Relaxed structures from a DFT study of W on Y's site in YOF (R-3m)

They can include metastable forms and reference structures, such as a clean host or a free molecule. Learned potentials proposed many of the starting structures, and made any amorphous part.

A periodic cell (F22O22WY21, charge +3), relaxed in r2SCAN:
66
Lattice="7.5924 -6.5752 0 -7.5924 -2.1917 6.2998 -1.8981 -7.6711 -6.2998" pbc="T T T"
F -0.059 -8.769 -5.583
Y 3.73 -13.117 -4.716
Y -1.89 -9.902 -4.664
Y 1.865 -9.875 -4.517
O 1.996 -14.17 -3.911
O 3.789 -11.087 -3.937
O -0.072 -10.915 -3.877
O -1.925 -7.633 -3.92
O 1.795 -7.63 -3.935
O 5.698 -9.772 -2.369
O -0.012 -13.193 -2.268
O 1.974 -9.87 -2.298
O -1.885 -9.467 -2.13
O -3.469 -6.766 -2.084
O -0.322 -6.791 -2.116
W -1.901 -7.667 -1.997
Y 5.703 -7.619 -1.799
Y -3.911 -10.999 -1.655
Y 0.126 -11.007 -1.653
Y 3.87 -10.878 -1.69
Y -5.738 -7.749 -1.687
Y 1.962 -7.729 -1.662
Y -0.02 -4.303 -1.704
F 2.034 -12.109 -0.811
F -1.921 -11.88 -0.807
F 1.757 -5.545 -0.831
F -5.73 -12.033 -0.659
F -7.575 -8.793 -0.67
F 3.824 -8.771 -0.675
F -0.011 -2.206 -0.692
F -4.015 -8.929 -0.591
F 0.257 -8.936 -0.571
F -1.863 -5.195 -0.617
F -1.88 -7.659 0.001
F -1.896 -14.213 0.62
F 0.039 -11.169 0.702
F 5.74 -7.65 0.681
F -5.759 -7.628 0.696
F 3.691 -4.392 0.671
F 0.09 -4.331 0.724
F -3.84 -11.073 0.802
F 2.019 -7.579 0.751
F -3.806 -4.339 0.755
Y -7.567 -8.741 1.614
Y -1.897 -12.063 1.721
Y -3.853 -8.807 1.732
Y 0.046 -8.77 1.712
Y -1.905 -5.414 1.739
Y 3.816 -8.746 1.756
Y -5.671 -5.496 1.751
Y 1.884 -5.474 1.786
O -1.885 -9.783 2.179
O -3.739 -6.629 2.225
O -0.064 -6.58 2.228
O 1.884 -9.861 2.266
O -7.607 -6.7 2.394
O -1.805 -3.232 2.385
O -3.804 -8.796 4.006
O 0 -8.739 4.011
O -5.691 -5.472 3.981
O -1.953 -5.472 4.017
O -3.846 -2.214 3.974
Y -3.831 -6.597 4.524
Y -0.046 -6.556 4.522
Y -5.718 -3.291 4.534
F -1.943 -7.645 5.616

A periodic cell (F22O22WY21, charge +1, atomic moments summing to 1.9 μB), relaxed in r2SCAN:
66
Lattice="7.5924 -6.5752 0 -7.5924 -2.1917 6.2998 -1.8981 -7.6711 -6.2998" pbc="T T T"
F -0.019 -8.784 -5.605
Y 3.79 -13.155 -4.602
Y -1.892 -9.857 -4.586
Y 1.888 -9.871 -4.545
O 3.79 -11.037 -3.973
O -1.912 -7.657 -4.004
O 1.852 -7.64 -3.978
O 1.953 -14.198 -3.946
O -0.037 -10.933 -3.933
O -0.01 -13.17 -2.276
O -5.73 -9.876 -2.323
O 1.94 -9.868 -2.311
O 5.69 -9.808 -2.338
O -1.885 -9.618 -2.204
O -3.594 -6.69 -2.185
O -0.207 -6.72 -2.202
W -1.906 -7.67 -1.888
Y 5.691 -7.641 -1.767
Y -3.843 -10.957 -1.707
Y 0.048 -10.952 -1.693
Y 3.839 -10.938 -1.714
Y -5.7 -7.711 -1.699
Y 1.914 -7.704 -1.708
Y -0.024 -4.36 -1.704
F 1.96 -12.069 -0.767
F -1.921 -11.963 -0.767
F 1.82 -5.516 -0.784
F -5.689 -12.031 -0.685
F -7.575 -8.785 -0.665
F 3.793 -8.783 -0.69
F -0.011 -2.209 -0.685
F -3.959 -8.882 -0.633
F 0.207 -8.89 -0.596
F -1.881 -5.272 -0.639
F -1.896 -7.663 0.301
F -1.885 -14.207 0.647
F 0.008 -11.097 0.701
F 5.694 -7.673 0.677
F -5.736 -7.628 0.698
F 1.981 -7.599 0.732
F -3.817 -4.358 0.735
F 0.064 -4.356 0.721
F 3.718 -4.379 0.676
F -3.809 -11.029 0.761
Y -1.898 -12.062 1.733
Y -7.6 -8.768 1.705
Y -3.814 -8.775 1.707
Y 0.01 -8.76 1.699
Y 3.798 -8.754 1.742
Y -1.898 -5.456 1.714
Y -5.693 -5.492 1.752
Y 1.894 -5.47 1.772
O -1.889 -9.812 2.23
O 1.871 -9.858 2.271
O -3.76 -6.604 2.256
O -0.039 -6.586 2.257
O -1.848 -3.265 2.334
O -7.598 -6.647 2.365
O -3.796 -8.778 4.002
O -0.008 -8.75 4.013
O -5.688 -5.474 3.997
O -1.92 -5.477 4.006
Y -3.803 -6.585 4.545
Y -0.024 -6.566 4.546
Y -5.713 -3.286 4.545
F -1.918 -7.655 5.646

A periodic cell (F22O22WY21, charge -1, atomic moments summing to 1.9 μB), relaxed in r2SCAN:
66
Lattice="7.5924 -6.5752 0 -7.5924 -2.1917 6.2998 -1.8981 -7.6711 -6.2998" pbc="T T T"
F -0.001 -8.784 -5.648
Y -1.847 -9.923 -4.607
Y 3.726 -13.111 -4.542
Y 1.891 -9.838 -4.529
O 0.037 -11.031 -4.012
O 3.81 -10.921 -4.038
O -1.965 -7.62 -4.041
O -4.011 -6.464 -2.373
O 0.026 -13.178 -2.281
O 1.973 -9.886 -2.259
O 5.713 -9.836 -2.319
W -1.225 -8.063 -2.317
O -1.922 -9.906 -2.245
O 0.025 -6.541 -2.233
Y 0.074 -10.993 -1.752
Y 1.959 -7.702 -1.769
Y -3.829 -10.955 -1.709
Y 3.847 -11.015 -1.725
Y -5.645 -7.686 -1.741
Y 5.691 -7.661 -1.733
Y -0.032 -4.367 -1.71
F -1.872 -12.064 -0.711
F -5.696 -12.045 -0.672
F -7.576 -8.794 -0.671
F 3.827 -8.742 -0.681
F 1.919 -5.499 -0.698
F -0.006 -2.201 -0.672
F 1.862 -12.028 -0.622
F -3.976 -8.865 -0.616
F -0.075 -8.756 -0.637
F -1.885 -5.266 -0.584
F 1.867 -7.711 0.638
F -1.88 -14.258 0.673
F -3.756 -11.003 0.68
F -0.019 -10.954 0.691
F 5.729 -7.674 0.686
F -5.725 -7.628 0.698
F -3.839 -4.366 0.72
F 0.076 -4.377 0.702
F 3.795 -4.378 0.682
F -1.897 -7.639 0.849
Y -1.894 -12.057 1.725
Y -7.519 -8.775 1.678
Y 3.807 -8.795 1.716
Y -3.739 -8.733 1.677
Y -0.032 -8.745 1.741
Y -5.717 -5.47 1.747
Y -1.905 -5.5 1.717
Y 1.907 -5.525 1.731
O -5.62 -9.833 2.248
O 3.767 -6.633 2.24
O -1.892 -9.873 2.299
O 1.868 -9.855 2.291
O -7.594 -6.607 2.312
O 0.019 -6.559 2.317
O -3.831 -6.546 2.309
O -1.861 -3.289 2.288
O -3.776 -8.759 3.995
O -0.006 -8.756 4.024
O -5.713 -5.466 4.032
O -1.909 -5.484 4.018
O -3.812 -2.232 3.966
Y -5.698 -3.282 4.544
Y -3.806 -6.573 4.564
Y -0.001 -6.557 4.578
F -1.911 -7.662 5.613

A periodic cell (F22O22WY21, charge -1, atomic moments summing to 3.6 μB), relaxed in r2SCAN:
66
Lattice="7.5924 -6.5752 0 -7.5924 -2.1917 6.2998 -1.8981 -7.6711 -6.2998" pbc="T T T"
F 0.02 -8.795 -5.63
Y -1.904 -9.925 -4.607
Y 3.78 -13.139 -4.529
Y 1.904 -9.856 -4.542
O -1.891 -7.669 -4.124
O 0.025 -10.987 -4.001
O 3.809 -10.938 -4.015
O 1.933 -7.661 -4.035
O 0.029 -13.175 -2.284
O -1.939 -10.003 -2.3
O 1.919 -9.865 -2.266
O 5.698 -9.833 -2.309
O -3.913 -6.513 -2.346
O 0.103 -6.474 -2.297
W -1.24 -8.054 -2.227
Y 1.96 -7.665 -1.751
Y -3.83 -10.963 -1.729
Y 0.037 -11.014 -1.732
Y 3.833 -11.014 -1.729
Y -5.624 -7.688 -1.742
Y 5.688 -7.66 -1.731
Y -0.031 -4.361 -1.723
F -5.697 -12.06 -0.68
F -1.879 -12.086 -0.686
F -7.578 -8.783 -0.674
F 3.811 -8.747 -0.686
F 1.945 -5.477 -0.669
F -0.012 -2.186 -0.675
F 1.871 -12.047 -0.649
F -3.945 -8.867 -0.623
F -0.037 -8.764 -0.601
F -1.885 -5.293 -0.602
F -1.887 -14.245 0.678
F -3.772 -11.004 0.686
F -0.016 -10.947 0.685
F 1.881 -7.687 0.66
F 5.697 -7.682 0.68
F -5.716 -7.631 0.698
F -3.858 -4.371 0.699
F 0.067 -4.377 0.697
F 3.815 -4.377 0.702
F -1.906 -7.651 0.829
Y -1.906 -12.046 1.729
Y 3.785 -8.786 1.718
Y -7.542 -8.728 1.683
Y -3.76 -8.74 1.682
Y -5.714 -5.459 1.746
Y -1.91 -5.508 1.705
Y 1.918 -5.5 1.737
Y -0.034 -8.741 1.751
O -1.901 -9.867 2.3
O 1.863 -9.85 2.298
O -7.603 -6.557 2.286
O -3.831 -6.551 2.306
O 0.022 -6.554 2.311
O 3.786 -6.615 2.26
O -1.912 -3.305 2.26
O -3.781 -8.755 3.995
O -0.01 -8.755 4.027
O -5.709 -5.464 4.027
O -1.904 -5.489 4.009
O -3.817 -2.223 3.974
Y -3.802 -6.568 4.565
Y -0.001 -6.562 4.574
Y -5.7 -3.279 4.563
F -1.907 -7.664 5.616

A periodic cell (F22O22WY21, charge -3), relaxed in r2SCAN:
66
Lattice="7.5924 -6.5752 0 -7.5924 -2.1917 6.2998 -1.8981 -7.6711 -6.2998" pbc="T T T"
F 0.234 -8.959 -5.711
O -1.88 -7.659 -5.582
Y 4.014 -13.288 -4.559
Y -1.884 -9.619 -4.585
Y -0.195 -6.685 -4.574
Y 1.923 -9.899 -4.533
O 3.803 -11.045 -3.956
O 1.888 -7.664 -3.979
O 1.931 -14.207 -3.937
O -0.02 -10.941 -3.931
O 1.927 -9.895 -2.324
O 5.663 -9.816 -2.274
W -1.891 -7.663 -2.289
O 0.015 -13.139 -2.244
O -1.888 -9.634 -2.178
O -3.631 -6.689 -2.111
O -0.156 -6.694 -2.136
Y -3.793 -10.92 -1.768
Y 3.826 -11.001 -1.725
Y 0.002 -10.914 -1.729
Y -5.652 -7.693 -1.709
Y 1.873 -7.707 -1.746
Y 5.706 -7.632 -1.684
Y -0.042 -4.417 -1.688
F -5.555 -12.065 -0.764
F -1.922 -11.885 -0.838
F 1.849 -5.524 -0.781
F 1.938 -12.039 -0.726
F 3.677 -8.847 -0.723
F -7.503 -8.745 -0.729
F -0.036 -2.269 -0.729
F -4.033 -8.948 -0.555
F -1.908 -5.235 -0.567
F 0.254 -8.919 -0.545
F -1.836 -13.922 0.566
F 5.437 -7.787 0.601
F 3.664 -4.337 0.648
F -0.031 -11.098 0.715
F -5.708 -7.585 0.722
F 1.97 -7.591 0.74
F 0.084 -4.413 0.721
F -3.767 -11.051 0.786
F -1.913 -7.648 0.831
F -3.853 -4.378 0.773
Y -3.811 -8.754 1.744
Y -0.039 -8.735 1.722
Y -1.867 -5.472 1.741
Y -1.904 -12.061 1.814
Y 3.765 -8.765 1.768
Y -5.732 -5.5 1.792
Y 1.926 -5.443 1.795
O -1.899 -9.854 2.311
O 1.826 -9.864 2.299
O -3.818 -6.561 2.337
O 0.043 -6.563 2.316
O -1.879 -3.272 2.317
O -7.595 -6.606 2.404
O -3.793 -8.779 4.033
O -0.026 -8.744 3.983
O -1.864 -5.495 3.99
O -3.85 -2.218 3.978
O -5.699 -5.457 4.053
Y -3.793 -6.558 4.577
Y 0.012 -6.587 4.604
Y -5.757 -3.263 4.609
F -1.97 -7.601 5.605

A periodic cell (F22O22WY21, charge -3, atomic moments summing to 1.8 μB), relaxed in r2SCAN:
66
Lattice="7.5924 -6.5752 0 -7.5924 -2.1917 6.2998 -1.8981 -7.6711 -6.2998" pbc="T T T"
F 0.148 -8.93 -5.734
Y 3.876 -13.209 -4.555
Y -1.891 -9.909 -4.577
Y 1.921 -9.874 -4.581
O -1.698 -7.782 -4.474
O 0.035 -10.97 -3.972
O 3.74 -10.995 -4.001
O 1.929 -7.657 -4.035
W -2.247 -7.487 -2.42
O 0.006 -13.151 -2.257
O 1.927 -9.848 -2.345
O 5.694 -9.799 -2.305
O -1.792 -9.743 -2.331
O -0.032 -6.728 -2.321
Y -3.737 -10.836 -1.783
O -3.877 -6.543 -1.805
Y 3.846 -10.971 -1.727
Y 0.019 -10.899 -1.726
Y -5.657 -7.743 -1.73
Y 1.861 -7.704 -1.738
Y 5.69 -7.654 -1.721
Y -0.092 -4.511 -1.748
F -1.909 -11.96 -0.774
F -5.57 -12.053 -0.75
F -7.578 -8.807 -0.669
F 3.764 -8.802 -0.684
F 1.831 -5.519 -0.743
F -0.037 -2.209 -0.69
F 1.82 -11.914 -0.619
F -4.07 -8.985 -0.485
F 0.244 -8.903 -0.543
F -1.869 -5.167 -0.486
F -1.847 -14.122 0.608
F 5.616 -7.722 0.631
F 3.71 -4.37 0.623
F -5.74 -7.576 0.698
F 1.966 -7.613 0.719
F 0.105 -4.381 0.721
F -3.736 -11.057 0.757
F -0.095 -11.023 0.762
F -1.916 -7.664 0.775
F -3.847 -4.362 0.774
Y -3.773 -8.754 1.745
Y -0.038 -8.756 1.713
Y -7.561 -8.725 1.737
Y -5.713 -5.451 1.75
Y -1.905 -5.517 1.746
Y -1.925 -12.104 1.783
Y 3.811 -8.738 1.75
Y 1.924 -5.468 1.769
O -1.912 -9.852 2.317
O 1.847 -9.845 2.279
O -7.57 -6.561 2.337
O -3.823 -6.568 2.322
O 0.025 -6.575 2.297
O 3.773 -6.53 2.312
O -1.891 -3.328 2.282
O -3.797 -8.758 4.045
O -0.009 -8.755 4.021
O -5.704 -5.483 4.039
O -1.872 -5.495 4.001
O -3.857 -2.252 3.966
Y -3.796 -6.55 4.58
Y 0.011 -6.552 4.565
Y -5.722 -3.313 4.566
F -1.871 -7.659 5.623

A periodic cell (F22O22WY21, charge -2, atomic moments summing to 2.8 μB), relaxed in r2SCAN:
66
Lattice="7.5924 -6.5752 0 -7.5924 -2.1917 6.2998 -1.8981 -7.6711 -6.2998" pbc="T T T"
F 0.022 -8.797 -5.666
Y -1.851 -9.89 -4.566
Y 3.764 -13.13 -4.523
Y 1.875 -9.834 -4.515
O -1.94 -7.641 -4.103
O 0.049 -11.051 -4.034
O 3.818 -10.928 -4.031
O -3.994 -6.477 -2.357
O 0.021 -13.179 -2.288
O -1.964 -10.011 -2.275
O 1.99 -9.899 -2.259
O 5.701 -9.826 -2.312
W -1.126 -8.121 -2.293
O 0.086 -6.444 -2.272
Y 0.045 -10.958 -1.769
Y 1.91 -7.697 -1.787
Y -3.836 -10.96 -1.723
Y 3.844 -11.015 -1.729
Y -5.651 -7.681 -1.735
Y 5.677 -7.658 -1.727
Y -0.032 -4.352 -1.714
F -5.699 -12.061 -0.677
F -1.87 -12.094 -0.685
F -7.585 -8.789 -0.669
F 3.814 -8.74 -0.681
F 1.944 -5.478 -0.669
F -0.011 -2.179 -0.67
F 1.846 -12.037 -0.628
F -3.977 -8.862 -0.618
F -0.023 -8.779 -0.584
F -1.888 -5.269 -0.585
F -1.887 -14.249 0.674
F -3.755 -11.006 0.67
F -0.025 -10.944 0.695
F 1.875 -7.699 0.654
F 5.696 -7.68 0.677
F -5.727 -7.623 0.705
F -3.862 -4.37 0.702
F 0.065 -4.376 0.706
F 3.826 -4.385 0.684
F -1.894 -7.64 0.841
Y -1.902 -12.05 1.722
Y -7.55 -8.787 1.726
Y 3.792 -8.791 1.712
Y -3.748 -8.727 1.676
Y -5.728 -5.469 1.739
Y -1.902 -5.494 1.71
Y 1.916 -5.521 1.728
Y -0.034 -8.745 1.753
O -5.595 -9.832 2.231
O -1.899 -9.865 2.302
O 1.861 -9.855 2.296
O -7.607 -6.56 2.293
O 0.018 -6.559 2.316
O 3.777 -6.633 2.253
O -3.829 -6.538 2.305
O -1.91 -3.3 2.265
O -0.01 -8.756 4.026
O -3.78 -8.748 3.993
O -5.707 -5.463 4.028
O -1.902 -5.49 4.014
O -3.826 -2.226 3.97
Y -3.804 -6.574 4.569
Y 0.007 -6.555 4.581
Y -5.703 -3.281 4.558
F -1.902 -7.667 5.61

A periodic cell (F22O22WY21, atomic moments summing to 0.9 μB), relaxed in r2SCAN:
66
Lattice="7.5924 -6.5752 0 -7.5924 -2.1917 6.2998 -1.8981 -7.6711 -6.2998" pbc="T T T"
F -0.018 -8.776 -5.636
Y -1.867 -9.942 -4.662
Y 3.727 -13.11 -4.547
Y 1.899 -9.847 -4.536
O 0.008 -10.999 -3.988
O 3.808 -10.922 -4.043
O -1.926 -7.636 -3.996
O 1.929 -7.639 -4.032
O -3.996 -6.466 -2.381
O 0.035 -13.175 -2.278
O 1.959 -9.878 -2.26
O -1.884 -9.809 -2.252
O 5.721 -9.841 -2.322
W -1.265 -8.043 -2.241
O -0.035 -6.63 -2.247
Y -5.633 -7.688 -1.751
Y -3.848 -10.967 -1.704
Y 0.098 -11.023 -1.729
Y 3.851 -11.016 -1.727
Y 1.997 -7.708 -1.748
Y 5.695 -7.655 -1.742
Y -0.032 -4.358 -1.717
F -5.701 -12.037 -0.672
F -1.878 -12.024 -0.737
F -7.571 -8.792 -0.683
F 3.838 -8.743 -0.678
F 1.878 -5.522 -0.73
F -0.007 -2.211 -0.683
F 1.88 -12.026 -0.626
F -3.955 -8.868 -0.625
F -0.079 -8.76 -0.617
F -1.875 -5.284 -0.596
F 1.872 -7.709 0.64
F -1.876 -14.265 0.668
F -3.77 -10.998 0.686
F -0.013 -10.973 0.696
F 5.758 -7.663 0.693
F -5.72 -7.63 0.68
F -3.82 -4.365 0.726
F 0.078 -4.375 0.686
F 3.77 -4.378 0.685
F -1.901 -7.642 0.859
Y -7.511 -8.748 1.614
Y -1.897 -12.055 1.726
Y 3.809 -8.792 1.72
Y -3.747 -8.737 1.683
Y -1.909 -5.503 1.722
Y 1.906 -5.516 1.736
Y -0.029 -8.745 1.755
Y -5.709 -5.471 1.752
O 3.772 -6.63 2.235
O -1.894 -9.876 2.296
O 1.875 -9.855 2.289
O -7.589 -6.639 2.324
O -3.834 -6.552 2.312
O 0.02 -6.552 2.317
O -1.832 -3.277 2.306
O -3.776 -8.767 3.997
O -0.006 -8.751 4.029
O -5.721 -5.466 4.033
O -1.921 -5.478 4.021
O -3.803 -2.236 3.965
Y -5.697 -3.28 4.533
Y -3.813 -6.577 4.563
Y -0.009 -6.552 4.568
F -1.919 -7.656 5.612

A periodic cell (F22O22WY21, atomic moments summing to 2.7 μB), relaxed in r2SCAN:
66
Lattice="7.5924 -6.5752 0 -7.5924 -2.1917 6.2998 -1.8981 -7.6711 -6.2998" pbc="T T T"
F -0.017 -8.775 -5.611
Y 3.742 -13.117 -4.555
Y 1.901 -9.85 -4.543
O -1.914 -7.65 -4.052
O 0.002 -10.975 -3.982
O 3.796 -10.939 -4.017
O 1.911 -7.647 -4.021
O -3.871 -6.535 -2.353
O 0.038 -13.174 -2.28
O -5.701 -9.896 -2.332
O -1.912 -9.876 -2.261
O 1.917 -9.86 -2.262
O 5.708 -9.846 -2.318
W -1.344 -7.996 -2.258
O 0.01 -6.57 -2.255
Y -5.611 -7.689 -1.751
Y -3.834 -10.963 -1.708
Y 0.064 -11.029 -1.717
Y 3.846 -11.022 -1.726
Y 1.989 -7.679 -1.734
Y 5.696 -7.662 -1.74
Y -0.031 -4.369 -1.72
F -1.879 -12.054 -0.711
F -5.705 -12.04 -0.669
F 1.899 -12.045 -0.66
F -7.566 -8.784 -0.682
F -0.095 -8.737 -0.655
F 3.828 -8.749 -0.683
F 1.912 -5.501 -0.705
F -0.009 -2.206 -0.681
F -3.945 -8.874 -0.617
F -1.878 -5.292 -0.598
F 1.874 -7.701 0.648
F -1.881 -14.261 0.679
F -3.776 -11.007 0.7
F -0.002 -10.957 0.68
F 5.737 -7.673 0.693
F -5.71 -7.628 0.684
F -3.833 -4.367 0.717
F 0.076 -4.383 0.69
F 3.782 -4.371 0.699
F -1.907 -7.65 0.835
Y -7.505 -8.718 1.625
Y 0.002 -2.291 1.645
Y -1.901 -12.055 1.731
Y 3.802 -8.789 1.72
Y -3.749 -8.744 1.686
Y -0.031 -8.742 1.743
Y -1.914 -5.515 1.716
Y 1.909 -5.508 1.742
Y -5.701 -5.458 1.75
O -1.892 -9.878 2.295
O 1.874 -9.848 2.293
O -7.586 -6.603 2.303
O -3.832 -6.558 2.311
O 0.021 -6.554 2.313
O 3.784 -6.611 2.251
O -1.861 -3.298 2.288
O -3.776 -8.765 3.996
O -0.007 -8.754 4.024
O -5.714 -5.464 4.027
O -1.913 -5.484 4.019
Y -5.696 -3.279 4.546
Y -3.808 -6.57 4.564
Y -0.006 -6.561 4.569
F -1.915 -7.661 5.619

A periodic cell (F22O22WY21, charge +2, atomic moments summing to 1 μB), relaxed in r2SCAN:
66
Lattice="7.5924 -6.5752 0 -7.5924 -2.1917 6.2998 -1.8981 -7.6711 -6.2998" pbc="T T T"
F -0.041 -8.778 -5.587
Y 3.761 -13.138 -4.687
Y -1.89 -9.87 -4.605
Y 1.879 -9.875 -4.532
O -1.936 -7.629 -3.969
O 1.831 -7.633 -3.962
O 1.989 -14.175 -3.916
O 3.789 -11.084 -3.937
O -0.045 -10.933 -3.912
O 5.692 -9.785 -2.356
O -0.015 -13.183 -2.273
O 1.955 -9.864 -2.309
O -1.854 -9.525 -2.205
O -0.251 -6.799 -2.164
O -3.525 -6.756 -2.061
W -1.925 -7.633 -1.954
Y 5.698 -7.631 -1.784
Y -3.867 -10.971 -1.687
Y 0.072 -10.965 -1.679
Y 3.847 -10.889 -1.694
Y -5.74 -7.737 -1.681
Y 1.932 -7.713 -1.686
Y -0.019 -4.327 -1.7
F 1.997 -12.087 -0.795
F -1.924 -11.918 -0.792
F 1.787 -5.524 -0.803
F -5.707 -12.027 -0.675
F -7.58 -8.793 -0.661
F 3.804 -8.778 -0.684
F -0.009 -2.209 -0.693
F -4.009 -8.936 -0.595
F 0.251 -8.925 -0.566
F -1.866 -5.218 -0.64
F -1.888 -7.649 0.139
F -1.891 -14.198 0.626
F 0.021 -11.147 0.702
F 5.712 -7.666 0.668
F -5.755 -7.625 0.7
F 2.012 -7.582 0.746
F 3.713 -4.388 0.666
F -3.812 -4.35 0.741
F 0.075 -4.339 0.729
F -3.818 -11.074 0.792
Y -1.895 -12.067 1.73
Y -7.589 -8.761 1.672
Y -3.831 -8.795 1.716
Y 0.028 -8.765 1.705
Y -5.684 -5.494 1.747
Y -1.9 -5.437 1.716
Y 3.809 -8.749 1.75
Y 1.891 -5.47 1.778
O -1.884 -9.796 2.203
O -3.749 -6.618 2.235
O -0.052 -6.584 2.24
O 1.876 -9.859 2.267
O -7.601 -6.678 2.389
O -1.832 -3.251 2.358
O -3.8 -8.784 4.006
O -0.004 -8.742 4.013
O -5.688 -5.473 3.985
O -1.937 -5.474 4.005
O -3.844 -2.209 3.972
Y -3.819 -6.587 4.529
Y -0.034 -6.555 4.531
Y -5.718 -3.292 4.542
F -1.929 -7.647 5.627

A periodic cell (F22O22WY21, charge -5, atomic moments summing to 1.8 μB), relaxed in r2SCAN:
66
Lattice="7.5924 -6.5752 0 -7.5924 -2.1917 6.2998 -1.8981 -7.6711 -6.2998" pbc="T T T"
F 0.22 -8.941 -5.716
O -1.915 -7.665 -5.64
Y 3.975 -13.285 -4.589
Y 1.92 -9.883 -4.562
Y -1.897 -9.597 -4.567
Y -0.241 -6.679 -4.558
O 3.778 -11.021 -4.038
O -0.014 -10.949 -3.972
O 1.898 -7.649 -4.005
O 1.945 -9.898 -2.37
W -1.997 -7.615 -2.379
O 5.656 -9.767 -2.292
O 0.021 -13.141 -2.249
O -1.783 -9.728 -2.122
O -0.043 -6.734 -2.072
O -3.782 -6.6 -2.116
Y 3.849 -11.024 -1.794
Y -3.713 -10.805 -1.804
Y -5.611 -7.724 -1.751
Y 0.019 -10.907 -1.745
Y 1.867 -7.73 -1.748
Y 5.735 -7.631 -1.678
Y -0.124 -4.538 -1.716
F -1.923 -11.948 -0.813
F 1.907 -5.495 -0.781
F -5.524 -12.059 -0.732
F 1.923 -11.96 -0.666
F 3.643 -8.918 -0.665
F -7.498 -8.749 -0.732
F -0.044 -2.309 -0.723
F -4.076 -8.958 -0.483
F 0.337 -8.981 -0.495
F -1.97 -5.132 -0.475
F -1.791 -13.938 0.576
F 5.393 -7.768 0.568
F 3.675 -4.343 0.646
F -0.062 -11.11 0.74
F 1.952 -7.573 0.734
F -5.692 -7.546 0.705
F 0.093 -4.495 0.696
F -3.731 -11.025 0.797
F -1.907 -7.634 0.796
F -3.862 -4.393 0.892
Y -0.039 -8.731 1.719
Y -1.902 -12.082 1.814
Y -3.81 -8.761 1.768
Y 3.776 -8.767 1.774
Y -5.73 -5.496 1.793
Y -1.87 -5.471 1.769
Y 1.92 -5.439 1.789
O -1.888 -9.834 2.307
O 1.8 -9.85 2.298
O 0.036 -6.576 2.338
O 3.781 -6.543 2.316
O -1.846 -3.285 2.275
O -7.562 -6.605 2.391
O -3.809 -6.591 2.357
O -0.023 -8.74 3.987
O -1.856 -5.475 3.99
O -3.875 -2.265 3.979
O -3.774 -8.8 4.061
O -5.68 -5.446 4.05
Y 0.023 -6.568 4.617
Y -3.791 -6.538 4.585
Y -5.77 -3.274 4.615
F -1.962 -7.566 5.59

A periodic cell (F22O22WY21, charge -4, atomic moments summing to 1 μB), relaxed in r2SCAN:
66
Lattice="7.5924 -6.5752 0 -7.5924 -2.1917 6.2998 -1.8981 -7.6711 -6.2998" pbc="T T T"
F 0.243 -8.965 -5.725
O -1.871 -7.67 -5.599
Y 4.028 -13.296 -4.556
Y -1.868 -9.629 -4.585
Y -0.182 -6.696 -4.577
Y 1.918 -9.9 -4.523
O 3.808 -11.057 -3.973
O -0.018 -10.962 -3.968
O 1.911 -7.653 -4.016
O 1.936 -14.204 -3.949
O 1.958 -9.917 -2.328
O 5.656 -9.803 -2.277
W -1.846 -7.675 -2.328
O 0.012 -13.128 -2.247
O -1.941 -9.732 -2.169
O -3.65 -6.684 -2.073
O -0.102 -6.61 -2.118
Y -3.795 -10.91 -1.784
Y -0.035 -10.841 -1.766
Y 1.802 -7.726 -1.78
Y 3.826 -11.019 -1.733
Y -5.635 -7.68 -1.718
Y 5.691 -7.632 -1.679
Y -0.044 -4.415 -1.697
F -5.551 -12.073 -0.757
F -1.933 -11.93 -0.814
F 1.882 -5.501 -0.757
F 1.909 -12.013 -0.695
F 3.667 -8.85 -0.705
F -7.496 -8.737 -0.733
F -0.041 -2.268 -0.733
F -1.909 -5.214 -0.553
F -4.057 -8.965 -0.537
F 0.291 -8.94 -0.483
F -1.822 -13.943 0.585
F 5.434 -7.78 0.602
F 3.685 -4.334 0.65
F -0.056 -11.091 0.727
F -5.698 -7.568 0.716
F 1.966 -7.583 0.748
F 0.084 -4.429 0.716
F -3.759 -11.057 0.791
F -1.908 -7.648 0.812
F -3.861 -4.383 0.78
Y -3.812 -8.754 1.747
Y -0.043 -8.733 1.74
Y -1.867 -5.471 1.739
Y -1.906 -12.068 1.815
Y 3.764 -8.761 1.766
Y -5.74 -5.493 1.782
Y 1.934 -5.445 1.794
O 1.819 -9.86 2.3
O -1.902 -9.847 2.316
O -3.816 -6.56 2.333
O 0.037 -6.566 2.323
O -1.894 -3.285 2.293
O -7.589 -6.592 2.392
O -3.801 -8.779 4.034
O -0.031 -8.74 3.994
O -1.863 -5.502 3.985
O -3.866 -2.221 3.975
O -5.69 -5.447 4.052
Y -3.795 -6.563 4.578
Y 0.022 -6.572 4.615
Y -5.763 -3.255 4.614
F -1.967 -7.596 5.606
